Crystal record: VTiIr2Si4 (Pm)

This crystal was derived from HfTiIr2Si4 (Pm; itself made from TiSi by substitution) by replacing Hf by V.

Method
Structure relaxed by PBEsol in the program VASP. Also run on that structure: r2SCAN (VASP). Relaxed separately: the machine-learned potential PET-OMat-S.

Computing times, on virtual CPUs of a shared server
Method | k-points | One run
PBEsol (VASP) | 8×9×6 | 5.4 min on 1 CPU
r2SCAN (VASP) | 8×9×6 | 2.4 min on 8 CPUs
PET-OMat-S | n/a | under 1 s on 1 CPU
One run is the wall time to compute the 8-atom cell from scratch, at fixed geometry with those k-points, plus any analysis of its bands, orbitals and charges, which differs between methods.

The density of states is a broadened average over interpolated bands, and can be 20% or more from the value at the Fermi level itself.

Structure
The crystal is monoclinic (Pm). Its primitive cell in POSCAR format:
VTiIr2Si4
1.0
4.5973 0 -0.0559
0 3.853 0
-0.0778 0 6.1389
Si Ti V Ir
4 1 1 2
Direct
0.8311 0.5 0.5481
0.1402 0 0.4662
0.3693 0 0.9486
0.6627 0.5 0.0418
0.147 0.5 0.181
0.3519 0.5 0.6816
0.6133 0 0.3186
0.8846 0 0.8141

Stability
At 0 K, PET-OMat-S finds no imaginary vibration in a supercell of 64 atoms.

Properties
Formation energy (eV/atom): PBEsol gives −0.510, PET-OMat-S gives −0.433
Volume per atom (Å³): PBEsol gives 13.59, PET-OMat-S gives 14.01
Bulk modulus (GPa): PET-OMat-S gives 179
Density of states at E_F (states/eV per atom): PBEsol gives 0.57, r2SCAN gives 0.49

It has no band gap in PBEsol, and the states at the Fermi level are mainly V d, Ti d and Ir d.